Relaxed structures: BaCuGe2

Superlattices of BaCuGe2 and SrCuGe2 were built with (001) interfaces. Each has n planes of Ba and then n of Sr, and n was varied. Indices refer to the conventional cell of the ordered crystal (Cmcm). Each stands free: its atoms and lattice relaxed, so the two kinds of layer share one in-plane lattice. The two pure crystals are given unstrained, in the same structure.

BaCuGe2 (Cmcm), relaxed in PBEsol (VASP):
{"group": "Cmcm", "cell": {"a": 4.6, "b": 17.825, "c": 4.277}, "sites": [["Ba", "4c", 0, 0.1083, 0.75], ["Cu", "4c", 0, 0.3197, 0.75], ["Ge", "4c", 0, 0.2502, 0.25], ["Ge", "4c", 0, 0.4602, 0.75]]}

BaSrCu2Ge4 (Amm2), 1 + 1 superlattice, relaxed in PBEsol (VASP):
{"group": "Amm2", "cell": {"a": 4.208, "b": 4.494, "c": 17.814}, "sites": [["Ba", "2a", 0, 0, 0.8922], ["Cu", "2a", 0, 0, 0.6779], ["Cu", "2b", 0.5, 0, 0.3213], ["Ge", "2a", 0, 0, 0.2471], ["Ge", "2a", 0, 0, 0.5423], ["Ge", "2b", 0.5, 0, 0.4628], ["Ge", "2b", 0.5, 0, 0.749], ["Sr", "2b", 0.5, 0, 0.1074]]}

BaSrCu2Ge4 (C2/m), 2 + 2 superlattice, relaxed in PBEsol (VASP):
{"group": "C2/m", "cell": {"a": 17.795, "b": 4.488, "c": 8.441, "beta": 90.03}, "sites": [["Ba", "4i", 0.1075, 0, 0.8762], ["Cu", "4i", 0.1765, 0.5, 0.6211], ["Cu", "4i", 0.1797, 0.5, 0.1286], ["Ge", "4i", 0.039, 0.5, 0.6221], ["Ge", "4i", 0.0407, 0.5, 0.1288], ["Ge", "4i", 0.2489, 0, 0.6219], ["Ge", "4i", 0.2499, 0.5, 0.8715], ["Sr", "4i", 0.1078, 0, 0.3739]]}

SrCuGe2 (Cmcm), relaxed in PBEsol (VASP):
{"group": "Cmcm", "cell": {"a": 4.402, "b": 17.733, "c": 4.142}, "sites": [["Cu", "4c", 0, 0.3238, 0.75], ["Ge", "4c", 0, 0.2486, 0.25], ["Ge", "4c", 0, 0.4601, 0.75], ["Sr", "4c", 0, 0.107, 0.75]]}
